Relaxed structures: ZrRu2

Films of ZrRu2 with (10-10) faces were cut to different thicknesses. Each has the bulk's composition, and bare surfaces. The in-plane lattice was held at the bulk's, and all atoms relaxed.

ZrRu2 (P63/mmc), relaxed in PBEsol (VASP):
{"group": "P6_3/mmc", "cell": {"a": 5.117, "c": 8.486}, "sites": [["Ru", "2a", 0, 0, 0], ["Ru", "6h", 0.1714, 0.3428, 0.75], ["Zr", "4f", "1/3", "2/3", 0.0667]]}

The (10-10) surface of ZrRu2 (P63/mmc), 4.4 Å film, relaxed in PBEsol (VASP):
12
Lattice="5.1171 0 0 0 8.4864 0 0 0 16.0386" pbc="T T F"
Ru 2.559 2.122 6.473
Zr 0 0.53 6.611
Zr 0 3.713 6.611
Ru 1.192 6.365 7.441
Ru 3.925 6.365 7.441
Ru 2.559 0 8.019
Ru 2.559 4.243 8.019
Ru 1.192 2.122 8.598
Ru 3.925 2.122 8.598
Zr 0 4.773 9.427
Zr 0 7.957 9.427
Ru 2.559 6.365 9.565

The (10-10) surface of ZrRu2 (P63/mmc), 8.9 Å film, relaxed in PBEsol (VASP):
24
Lattice="5.1171 0 0 0 8.4864 0 0 0 20.4702" pbc="T T F"
Ru 2.559 2.122 6.478
Zr 0 0.531 6.695
Zr 0 3.712 6.695
Ru 1.197 6.365 7.372
Ru 3.921 6.365 7.372
Ru 2.559 0.007 7.92
Ru 2.559 4.236 7.92
Ru 1.266 2.122 8.733
Ru 3.851 2.122 8.733
Zr 0 4.822 9.548
Ru 2.559 6.365 9.541
Zr 0 7.908 9.548
Zr 2.559 0.579 10.922
Ru 0 2.122 10.929
Zr 2.559 3.664 10.922
Ru 1.293 6.365 11.738
Ru 3.824 6.365 11.738
Ru 0 4.25 12.55
Ru 0 8.479 12.55
Ru 1.362 2.122 13.098
Ru 3.755 2.122 13.098
Zr 2.559 4.774 13.776
Zr 2.559 7.955 13.776
Ru 0 6.365 13.992

The (10-10) surface of ZrRu2 (P63/mmc), 13.3 Å film, relaxed in PBEsol (VASP):
36
Lattice="5.1171 0 0 0 8.4864 0 0 0 24.9017" pbc="T T F"
Ru 2.559 2.122 6.506
Zr 0 0.52 6.688
Zr 0 3.724 6.688
Ru 1.2 6.365 7.327
Ru 3.917 6.365 7.327
Ru 2.559 4.245 7.998
Ru 2.559 8.484 7.998
Ru 1.255 2.122 8.732
Ru 3.862 2.122 8.732
Zr 0 4.819 9.536
Ru 2.559 6.365 9.506
Zr 0 7.911 9.536
Ru 0 2.122 10.929
Zr 2.559 0.573 10.961
Zr 2.559 3.67 10.961
Ru 1.323 6.365 11.712
Ru 3.794 6.365 11.712
Ru 0 0 12.451
Ru 0 4.243 12.451
Ru 1.323 2.122 13.19
Ru 3.794 2.122 13.19
Zr 2.559 4.816 13.941
Zr 2.559 7.913 13.941
Ru 0 6.365 13.973
Zr 0 0.576 15.365
Ru 2.559 2.122 15.396
Zr 0 3.668 15.365
Ru 1.255 6.365 16.17
Ru 3.862 6.365 16.17
Ru 2.559 0.002 16.903
Ru 2.559 4.241 16.903
Ru 1.2 2.122 17.575
Ru 3.917 2.122 17.575
Zr 0 4.763 18.214
Zr 0 7.967 18.214
Ru 2.559 6.365 18.395
